Relaxed structures: MgHfPt2Bi2

In MgHfPt2Bi2, one Hf atom in 4 was replaced by Zr or Nb. All runs used one cell of 24 atoms, in which the atoms and the lattice relaxed.

MgHfPt2Bi2 (Fdd2), relaxed in HISS:
{"group": "Fdd2", "cell": {"a": 9.109, "b": 9.116, "c": 12.906}, "sites": [["Bi", "8a", 0, 0, 0.2435], ["Bi", "8a", 0, 0, 0.7565], ["Hf", "8a", 0, 0, 0.5], ["Mg", "8a", 0, 0, 0.9999], ["Pt", "16b", 0.0088, 0.2588, 0.875]]}

Zr substituting for Hf in MgHfPt2Bi2 (Fdd2), 1 in 4, relaxed in r2SCAN:
24
Lattice="-3.2405 -3.2405 -6.4933 3.2405 3.2405 -6.4933 6.4837 -6.4837 0" pbc="T T T"
Pt 4.747 -4.848 -11.38
Pt 1.748 -1.622 -11.358
Bi 6.483 -6.482 -9.836
Mg 0.001 -3.241 -9.735
Hf 3.241 -0.001 -9.736
Bi 3.243 -3.244 -9.643
Pt 4.88 -7.988 -8.105
Pt 1.605 -4.978 -8.105
Pt 4.861 -1.495 -8.117
Pt 1.622 1.493 -8.117
Bi 0.001 -3.241 -6.579
Bi 6.483 -3.243 -6.589
Mg 3.24 -3.239 -6.493
Hf 0.003 -0.002 -6.494
Hf 6.479 0 -6.494
Bi 3.242 -6.483 -6.411
Bi 3.241 -0.001 -6.395
Pt 4.978 -4.878 -4.886
Pt 1.494 -1.62 -4.864
Mg 3.242 -6.483 -3.252
Bi 3.243 -3.243 -3.343
Zr 6.483 -3.243 -3.251
Bi 6.483 -6.481 -3.15
Mg 0.002 -0.003 0

Zr substituting for Hf in MgHfPt2Bi2 (Fdd2), 1 in 4, relaxed in PBEsol:
24
Lattice="-3.2251 -3.2251 -6.4669 3.2251 3.2251 -6.4669 6.4554 -6.4554 0" pbc="T T T"
Pt 4.729 -4.828 -11.332
Pt 1.737 -1.615 -11.311
Bi 6.453 -6.454 -9.793
Mg 0.001 -3.226 -9.695
Hf 3.226 -0.001 -9.697
Bi 3.229 -3.232 -9.609
Pt 4.857 -7.955 -8.073
Pt 1.601 -4.953 -8.073
Pt 4.839 -1.492 -8.084
Pt 1.614 1.489 -8.084
Bi 6.454 -3.229 -6.558
Bi 0.001 -3.226 -6.55
Mg 3.226 -3.225 -6.467
Hf 0.003 -0.001 -6.467
Hf 6.45 -0.001 -6.467
Mg 3.227 3.222 -6.467
Bi 3.229 -6.454 -6.389
Bi 3.226 -0.001 -6.373
Pt 4.954 -4.855 -4.865
Pt 1.491 -1.613 -4.844
Bi 3.23 -3.229 -3.326
Mg 3.229 -6.454 -3.238
Zr 6.454 -3.229 -3.237
Bi 6.454 -6.451 -3.142

Zr substituting for Hf in MgHfPt2Bi2 (Fdd2), 1 in 4, relaxed in HISS:
24
Lattice="-3.2212 -3.2212 -6.455 3.2212 3.2212 -6.455 6.4471 -6.4472 0" pbc="T T T"
Pt 4.73 -4.825 -11.308
Pt 1.726 -1.612 -11.292
Bi 6.446 -6.447 -9.767
Mg 0.001 -3.222 -9.679
Hf 3.222 -0.001 -9.68
Bi 3.224 -3.226 -9.598
Pt 4.847 -7.952 -8.06
Pt 1.602 -4.94 -8.06
Pt 4.833 -1.5 -8.07
Pt 1.611 1.497 -8.07
Bi 0.001 -3.222 -6.533
Mg 3.222 -3.221 -6.454
Bi 6.446 -3.225 -6.539
Hf 0.003 -0.001 -6.455
Hf 6.442 -0.002 -6.455
Mg 3.222 3.219 -6.454
Bi 3.225 -6.446 -6.38
Bi 3.222 -0.001 -6.369
Pt 4.941 -4.846 -4.853
Pt 1.498 -1.611 -4.837
Bi 3.225 -3.224 -3.312
Mg 3.225 -6.446 -3.23
Zr 6.446 -3.225 -3.23
Bi 6.446 -6.445 -3.143

Nb substituting for Hf in MgHfPt2Bi2 (Fdd2), 1 in 4, relaxed in r2SCAN:
24
Lattice="-3.2316 -3.2324 -6.5078 3.2316 3.2324 -6.5078 6.4605 -6.462 0" pbc="T T T"
Pt 4.685 -4.864 -11.371
Pt 1.746 -1.615 -11.393
Bi 6.45 -6.463 -9.863
Nb 3.23 -6.463 -9.756
Bi 3.228 -3.238 -9.659
Mg 6.461 -3.23 -9.748
Pt 4.821 -7.915 -8.14
Pt 1.639 -5.01 -8.14
Pt 4.852 -1.486 -8.143
Pt 1.61 1.488 -8.143
Bi -0.001 -3.232 -6.627
Bi 6.461 -3.23 -6.61
Hf 6.462 -6.457 -6.508
Mg 3.237 -3.226 -6.508
Mg 9.685 -3.235 -6.508
Hf 6.46 -0.004 -6.508
Bi 3.23 -6.463 -6.373
Bi 3.231 0.001 -6.42
Pt 5.006 -4.829 -4.863
Pt 1.485 -1.616 -4.886
Bi 3.241 -3.23 -3.356
Hf -0.001 -3.232 -3.26
Mg 3.231 0.001 -3.269
Bi 6.463 -6.456 -3.151

Nb substituting for Hf in MgHfPt2Bi2 (Fdd2), 1 in 4, relaxed in PBEsol:
24
Lattice="-3.2155 -3.216 -6.4816 3.2155 3.216 -6.4816 6.4286 -6.4296 0" pbc="T T T"
Pt 4.665 -4.84 -11.327
Pt 1.734 -1.607 -11.346
Bi 6.416 -6.43 -9.821
Nb 3.214 -6.43 -9.717
Mg 6.429 -3.214 -9.711
Bi 3.212 -3.224 -9.623
Pt 4.797 -7.879 -8.108
Pt 1.631 -4.982 -8.108
Pt 4.828 -1.482 -8.11
Pt 1.602 1.483 -8.11
Bi -0.001 -3.215 -6.597
Bi 6.429 -3.214 -6.58
Hf 6.43 -6.425 -6.482
Mg 3.22 -3.211 -6.482
Mg 9.639 -3.217 -6.482
Hf 6.429 -0.003 -6.482
Bi 3.214 -6.43 -6.352
Bi 3.215 0.001 -6.397
Pt 1.48 -1.608 -4.864
Pt 4.978 -4.804 -4.845
Bi 3.227 -3.214 -3.339
Mg 3.215 0.001 -3.253
Hf -0.001 -3.215 -3.246
Bi 6.431 -6.42 -3.141
